Relaxed structures: CdGa2S4

In CdGa2S4, every Cd atom was replaced by Zn or Hg. Each began in the structure of CdGa2S4, and the atoms and the lattice relaxed within its symmetry.

ZnGa2S4 (I-4), relaxed in PBEsol (VASP):
{"group": "I-4", "cell": {"a": 5.255, "c": 10.324}, "sites": [["Ga", "2b", 0, 0, 0.5], ["Ga", "2d", 0, 0.5, 0.75], ["S", "8g", 0.2365, 0.7436, 0.3679], ["Zn", "2a", 0, 0, 0]]}

ZnGa2S4 (I-4), held on the lattice of CdGa2S4, relaxed in PBEsol (VASP):
{"group": "I-4", "cell": {"a": 5.517, "c": 10.182}, "sites": [["Ga", "2b", 0, 0, 0.5], ["Ga", "2d", 0, 0.5, 0.75], ["S", "8g", 0.2435, 0.247, 0.6286], ["Zn", "2a", 0, 0, 0]]}
